MgCdAlGa3O8 (R3m)

This crystal was modelled from MgCdGa4O8 (F-43m; itself made from CdGa2O4 by substitution) by replacing 25% of the Ga by Al in an ordered pattern.

Structure relaxed by PBEsol in the program VASP. Also run on that structure: the hybrid HSE06@PBE (GPAW). Relaxed separately: the machine-learned potential MACE-MPA-0+D3(BJ).

Computing times, on virtual CPUs of a shared server
Method | k-points | One run
PBEsol (VASP) | 6×6×6 | not given
HSE06@PBE (GPAW) | 3×3×3 | 2.1 min on 4 CPUs
MACE-MPA-0+D3(BJ) | n/a | under 1 s on 1 CPU
One run is the wall time to compute the 14-atom cell from scratch, at fixed geometry with those k-points, plus any analysis of its bands, orbitals and charges, which differs between methods.

data_MgCdAlGa3O8
_symmetry_space_group_name_H-M 'R3m'
_symmetry_Int_Tables_number 160
_cell_length_a 6
_cell_length_b 6
_cell_length_c 14.51
_cell_angle_alpha 90
_cell_angle_beta 90
_cell_angle_gamma 120
loop_
_atom_site_label
_atom_site_fract_x
_atom_site_fract_y
_atom_site_fract_z
O1 0.3862 0.1931 0.2941
O2 0.5183 0.0365 0.1239
O3 0 0 0.637
O4 0 0 0.1073
Mg1 0 0 0.4996
Al1 0 0 0.8743
Ga1 0.3343 0.1672 0.0418
Cd1 0 0 0.2523

Mg has 4 O at 1.99 to 2.02 Å; Al has 6 O at 1.92 to 1.96 Å; Cd has 4 O at 2.10 Å.

Property | Method and value
Band gap (eV) | PBEsol gives 2.53, HSE06@PBE gives 4.15
Formation energy (eV/atom) | PBEsol gives −2.184, MACE-MPA-0+D3(BJ) gives −2.299
Volume per atom (Å³) | PBEsol gives 10.77, MACE-MPA-0+D3(BJ) gives 10.87
Bulk modulus (GPa) | MACE-MPA-0+D3(BJ) gives 167
Harmonic-mean electron mass (m_e) | PBEsol gives 0.261

In PBEsol the gap is direct; the valence edge is mainly O p; the conduction edge is mainly O s and Ga s.

At 0 K, MACE-MPA-0+D3(BJ) finds no imaginary vibration at the zone centre. Its PBEsol energy of mixing from MgCdGa4O8 and MgCdAl4O8 in the F-43m structure is +4 meV/atom.